Orthorhombic Ta3Rh5 from first principles

The starting structure is a calculated one from the Alexandria database (agm003262021).

The geometry is from r2SCAN (our DFT code, 500 eV cutoff) under symmetry constraints. Values from the hybrid HSE06 (our DFT code), PBEsol (our DFT code) and the machine-learned potential MACE-MPA-0 follow a separate relaxation.

Computing times, on virtual CPUs of a shared AMD EPYC server
Method | k-points | One run
r2SCAN (our DFT code) | 7×7×9 | 64 s on 1 CPU
r2SCAN (VASP) | 7×7×9 | not given
PBEsol (our DFT code) | 7×7×9 | 48 s on 1 CPU
LAK (VASP) | 7×7×9 | not given
HSE06 (our DFT code) | 6×6×7 | 49 s on 6 CPUs
MACE-MPA-0 | n/a | under 1 s on 1 CPU
One run is the wall time to compute the 8-atom cell from scratch, at fixed geometry with those k-points, plus any analysis of its bands, orbitals and charges, which differs between methods.

HSE06 tends to make a metal's bands too wide and its moments too large, so a GGA is often nearer to measurement. The density of states is a broadened average over interpolated bands, and can be 20% or more from the value at the Fermi level itself. The k-mesh alone can make changes of about 3% in the density of states, so its trend here is hardly resolved.

Orthorhombic, Cmmm (No. 65), with a = 7.562 Å, b = 8.120 Å, c = 3.960 Å
Rh 2b (0, 1/2, 0), 4e (1/4, 1/4, 0), 4h (0.231, 0, 1/2)
Ta 2a (0, 0, 0), 4j (0, 0.283, 1/2)

Property | r2SCAN | HSE06 | PBEsol | MACE-MPA-0
Formation energy (eV/atom) | −0.565 | −0.718 | −0.532 | −0.554
Volume per atom (Å³) | 15.20 | 15.10 | 14.95 | 15.46
Bulk modulus (GPa) | n/a | n/a | 264 | 241
Density of states at E_F (states/eV per atom) | 0.71 | 0.46 | 0.83 | n/a
Shear modulus (GPa) | n/a | n/a | 102 | 87
Debye temperature from elasticity (K) | n/a | n/a | 357 | 333
Highest phonon at Γ (cm⁻¹) | 214 | 220 | 214 | 199

It has no band gap in r2SCAN, and the states at the Fermi level are mainly Rh d and Ta d. It has none in HSE06 either.

At 0 K, r2SCAN finds no imaginary vibration at the zone centre.